Relaxed structures: Na2LiSbS4

The Li and Sb atoms of Na2LiSbS4 were arranged in different patterns on the sites that they share. All patterns used one cell of 24 atoms with 6 of these sites, and the atoms and the lattice relaxed.

Na2LiSbS4 (I-4), I-4 order with 100% unlike pairs, relaxed in PBEsol (VASP):
{"group": "I-4", "cell": {"a": 6.854, "c": 7.972}, "sites": [["Li", "2b", 0, 0, 0.5], ["Na", "2a", 0, 0, 0], ["Na", "2c", 0, 0.5, 0.25], ["S", "8g", 0.1838, 0.2798, 0.5877], ["Sb", "2d", 0, 0.5, 0.75]]}

Na2LiSbS4 (I-4), I-4 order with 33% unlike pairs, unstable to distortion according to a learned potential, relaxed in PBEsol (VASP):
{"group": "I-4", "cell": {"a": 6.789, "c": 23.33}, "sites": [["Li", "2b", 0, 0, 0.5], ["Li", "4f", 0, 0.5, 0.582], ["Na", "2a", 0, 0, 0], ["Na", "2d", 0, 0.5, 0.75], ["Na", "4e", 0, 0, 0.3804], ["Na", "4f", 0, 0.5, 0.0565], ["S", "8g", 0.1635, 0.2277, 0.8753], ["S", "8g", 0.1798, 0.7377, 0.3034], ["S", "8g", 0.1883, 0.2542, 0.5376], ["Sb", "2c", 0, 0.5, 0.25], ["Sb", "4e", 0, 0, 0.1871]]}
